Sc6Tl2InS3 (C2/m)

Sc6Tl2InS3 was built from Sc2InS (R-3m) by replacing 66.7% of the In by Ga in an ordered pattern, then replacing Ga by Tl.

The DFT code relaxed the cell in r2SCAN, with the DFT code's soft PAW datasets, plane waves to 500 eV, Gaussian smearing of 0.1 eV. A copy was also relaxed with the hybrid HSE06 and PBEsol.

Computing times, on virtual CPUs of a shared AMD EPYC server
Method | k-points | One run
r2SCAN | 6×6×4 | 78 s on 1 CPU
PBEsol | 6×6×4 | 56 s on 1 CPU
r2SCAN+rVV10 | 6×6×4 | 47 s on 1 CPU
HSE06 | 6×6×4 | 87 s on 6 CPUs
One run is the wall time to compute the 12-atom cell from scratch, at fixed geometry with those k-points, plus any analysis of its bands, orbitals and charges, which differs between methods.

The formation energy's elemental references include the S8 molecule. HSE06 tends to make a metal's bands too wide and its moments too large, so a GGA is often nearer to measurement. The density of states is a broadened average over interpolated bands, and can be 20% or more from the value at the Fermi level itself.

Property | Method and value
Formation energy (eV/atom) | r2SCAN gives −1.310, HSE06 gives −1.263, PBEsol gives −1.244
Volume per atom (Å³) | r2SCAN gives 20.97, HSE06 gives 20.84, PBEsol gives 20.31
Bulk modulus (GPa) | PBEsol gives 82
Density of states within 0.4 eV of E_F (states/eV per atom) | r2SCAN gives 0.48, HSE06 gives 0.38, PBEsol gives 0.50
Shear modulus (GPa) | PBEsol gives 45

It has no band gap in r2SCAN, and the states at the Fermi level are mainly Sc d. It has none in HSE06 either.

At 0 K, r2SCAN finds no imaginary vibration at the zone centre.

The crystal is monoclinic (C2/m). Its primitive cell in extended XYZ format, in Å:
12
Lattice="-0.0012 6.2237 -0.0002 5.388 3.1108 -0.0005 -1.7953 -1.0365 -7.5039" pbc="T T T"
S 1.795 1.04 -3.752
S 3.593 4.146 -3.752
S 0 4.149 -3.752
Sc 1.8 5.189 -2.274
Sc 3.592 8.294 -2.275
Sc -0.003 2.077 -2.274
Sc 0.002 6.222 -5.23
Sc 1.795 3.115 -5.23
Sc 3.587 6.221 -5.231
Tl -0.001 6.223 0
Tl 1.795 3.112 0
In 3.591 6.223 0